Relaxed structures: Ba2Au3Sn4As

One point defect at a time was put into Ba2Au3Sn4As: Au-on-Sn antisite (site 1 of 3); Sn vacancy (site 2 of 3); Au interstitial. The perfect cell has 30 atoms. Its lattice was held, and the atoms relaxed.

A neutral Au-on-Sn antisite (site 1 of 3) in Ba2Au3Sn4As (P-4m2), 30-atom cell, relaxed in r2SCAN:
{"group": "C222", "cell": {"a": 7.027, "b": 21.082, "c": 10.812}, "sites": [["As", "2b", 0, 0.5, 0], ["As", "4g", 0, 0.1662, 0], ["Au", "2a", 0, 0, 0], ["Au", "2c", 0, 0.5, 0.5], ["Au", "4g", 0, 0.333, 0], ["Au", "4k", 0.25, 0.25, 0.3747], ["Au", "8l", 0.2424, 0.0844, 0.6251], ["Ba", "4k", 0.25, 0.25, 0.7589], ["Ba", "8l", 0.2474, 0.4179, 0.2463], ["Sn", "2d", 0, 0, 0.5], ["Sn", "4h", 0, 0.169, 0.5], ["Sn", "4h", 0, 0.3357, 0.5], ["Sn", "4k", 0.25, 0.25, 0.1223], ["Sn", "8l", 0.2481, 0.4172, 0.8778]]}

A neutral Au-on-Sn antisite (site 1 of 3) in Ba2Au3Sn4As (P-4m2), 30-atom cell, relaxed in PBEsol:
{"group": "C222", "cell": {"a": 6.948, "b": 20.843, "c": 10.727}, "sites": [["As", "2b", 0, 0.5, 0], ["As", "4g", 0, 0.1662, 0], ["Au", "2a", 0, 0, 0], ["Au", "2c", 0, 0.5, 0.5], ["Au", "4g", 0, 0.333, 0], ["Au", "4k", 0.25, 0.25, 0.3748], ["Au", "8l", 0.244, 0.0839, 0.6253], ["Ba", "4k", 0.25, 0.25, 0.7582], ["Ba", "8l", 0.2469, 0.418, 0.2463], ["Sn", "2d", 0, 0, 0.5], ["Sn", "4h", 0, 0.1684, 0.5], ["Sn", "4h", 0, 0.3359, 0.5], ["Sn", "4k", 0.25, 0.25, 0.1234], ["Sn", "8l", 0.2483, 0.4171, 0.8766]]}

A neutral Sn vacancy (site 2 of 3) in Ba2Au3Sn4As (P-4m2), 30-atom cell, relaxed in r2SCAN:
{"group": "C222", "cell": {"a": 7.027, "b": 21.082, "c": 10.812}, "sites": [["As", "2b", 0, 0.5, 0], ["As", "4g", 0, 0.164, 0], ["Au", "2a", 0, 0, 0], ["Au", "4g", 0, 0.3345, 0], ["Au", "4k", 0.25, 0.25, 0.3725], ["Au", "8l", 0.2314, 0.4127, 0.6248], ["Ba", "4k", 0.25, 0.25, 0.7622], ["Ba", "8l", 0.2466, 0.0824, 0.2508], ["Sn", "2c", 0, 0.5, 0.5], ["Sn", "4h", 0, 0.1635, 0.5], ["Sn", "4h", 0, 0.3266, 0.5], ["Sn", "4k", 0.25, 0.25, 0.1201], ["Sn", "8l", 0.2488, 0.4176, 0.8756]]}

A neutral Sn vacancy (site 2 of 3) in Ba2Au3Sn4As (P-4m2), 30-atom cell, relaxed in PBEsol:
{"group": "C222", "cell": {"a": 6.948, "b": 20.843, "c": 10.727}, "sites": [["As", "2b", 0, 0.5, 0], ["As", "4g", 0, 0.164, 0], ["Au", "2a", 0, 0, 0], ["Au", "4g", 0, 0.3349, 0], ["Au", "4k", 0.25, 0.25, 0.3722], ["Au", "8l", 0.2349, 0.4136, 0.6238], ["Ba", "4k", 0.25, 0.25, 0.7618], ["Ba", "8l", 0.2472, 0.0827, 0.2503], ["Sn", "2c", 0, 0.5, 0.5], ["Sn", "4h", 0, 0.1636, 0.5], ["Sn", "4h", 0, 0.3275, 0.5], ["Sn", "4k", 0.25, 0.25, 0.1206], ["Sn", "8l", 0.2491, 0.4177, 0.874]]}
